Li4V2MoWO8 (P-1)

Li4V2MoWO8 was modelled from Li2VMoO4 (C2/m; itself made from LiMoO2 by substitution) by replacing 50% of the Mo by W in an ordered pattern.

How was it computed?
Structure relaxed by r2SCAN in the program VASP.

Computing times, on virtual CPUs of a shared Intel Xeon server
Method | k-points | One run
r2SCAN (VASP) | 6×7×6 | 4.4 min on 8 CPUs
TPSS (VASP) | 6×7×6 | 8.5 min on 4 CPUs
One run is the wall time to compute the 16-atom cell from scratch, at fixed geometry with those k-points, plus any analysis of its bands, orbitals and charges, which differs between methods.

The density of states is a broadened average over interpolated bands, and can be 20% or more from the value at the Fermi level itself.

Where are the atoms?
Triclinic, P-1 (No. 2), with a = 5.432 Å, b = 5.531 Å, c = 5.534 Å, α = 119.7°, β = 90.3°, γ = 104.5°
Li 2i (0.500, 0.001, 0.245), 2i (0.498, 0.498, 0.252)
O 2i (0.755, 0.247, 0.130), 2i (0.247, 0.251, 0.372), 2i (0.260, 0.248, 0.875), 2i (0.260, 0.755, 0.382)
V 1a (0, 0, 0), 1g (0, 1/2, 1/2)
W 1b (0, 0, 1/2)
Mo 1c (0, 1/2, 0)

What does the calculation predict?
Formation energy (eV/atom): r2SCAN gives −2.198
Volume per atom (Å³): r2SCAN gives 8.63
Density of states within 0.4 eV of E_F (states/eV per atom): r2SCAN gives 0.38

It has no band gap in r2SCAN. The machine-learned potential PET-OMat-S has no result, as it relaxes the crystal to another structure.